Computed properties of Ru6Ta3Mo3Ni4 (Fmm2)

Ru6Ta3Mo3Ni4 was derived from W3Mo3Ni2 (P4mm; itself made from Mo3Pt by substitution) by replacing W by Ru, then replacing 50% of the Mo by Ta in an ordered pattern.

The geometry is from r2SCAN (our DFT code, 500 eV cutoff) under symmetry constraints. Single-point runs followed with the hybrid HSE06 (our DFT code) and N12 (VASP). Values from the machine-learned potential MACE-MPA-0 follow a separate relaxation.

Computing times, on virtual CPUs of a shared AMD EPYC server
Method | k-points | One run
r2SCAN (our DFT code) | 6×6×6 | 2.4 min on 2 CPUs
r2SCAN (VASP) | 6×6×6 | not given
N12 (VASP) | 6×6×6 | not given
r2SCAN+rVV10 (our DFT code) | 6×6×6 | 73 s on 2 CPUs
HSE06 (our DFT code) | 6×6×6 | 2.1 min on 16 CPUs
MACE-MPA-0 | n/a | under 1 s on 1 CPU
One run is the wall time to compute the 16-atom cell from scratch, at fixed geometry with those k-points, plus any analysis of its bands, orbitals and charges, which differs between methods.

The properties listed below are for a state with no moment on Ni. HSE06 tends to make a metal's bands too wide and its moments too large, so a GGA is often nearer to measurement. N12 is a nonseparable gradient functional of the Minnesota family, fitted to molecules and solids. The density of states is a broadened average over interpolated bands, and can be 20% or more from the value at the Fermi level itself.

Orthorhombic, Fmm2 (No. 42), with a = 7.521 Å, b = 7.652 Å, c = 15.573 Å
Ni 8b (1/4, 1/4, 0.4903), 8b (1/4, 1/4, 0.2568)
Ta 8c (0, 0.263, 0.1194), 4a (0, 0, 0.2634)
Mo 8d (0.237, 0, 0.1219), 4a (0, 0, 0.7615)
Ru 4a (0, 0, 0.9977), 4a (0, 0, 0.4967), 8c (0, 0.256, 0.3759), 8d (0.253, 0, 0.3760)

At 0 K, MACE-MPA-0 finds no imaginary vibration in a supercell of 64 atoms. Its r2SCAN energy of mixing from Ru3Mo3Ni2 and Ru3Ta3Ni2 in the P4mm structure is −28 meV/atom.

Formation energy (eV/atom): r2SCAN gives −0.004, MACE-MPA-0 gives −0.019
Volume per atom (Å³): r2SCAN gives 14.00, MACE-MPA-0 gives 14.12
Bulk modulus (GPa): MACE-MPA-0 gives 246
Density of states within 0.4 eV of E_F (states/eV per atom): r2SCAN gives 0.88, HSE06 gives 0.64, N12 gives 0.96

It has no band gap in r2SCAN. It has none in HSE06 either.